Relaxed structures: Zn2V2O7

In Zn2V2O7, every V atom was replaced by P, As or Ta. Each began in the structure of Zn2V2O7, and the atoms and the lattice relaxed within its symmetry.

Zn2P2O7 (C2/m), held on the lattice of Zn2V2O7, relaxed in PBE (VASP):
{"group": "C2/m", "cell": {"a": 7.058, "b": 8.468, "c": 5.082, "beta": 109.0}, "sites": [["O", "2a", 0, 0, 0], ["O", "4i", 0.1252, 0.5, 0.7908], ["O", "8j", 0.2025, 0.1503, 0.7468], ["P", "4i", 0.2021, 0, 0.9184], ["Zn", "4h", 0, 0.3075, 0.5]]}
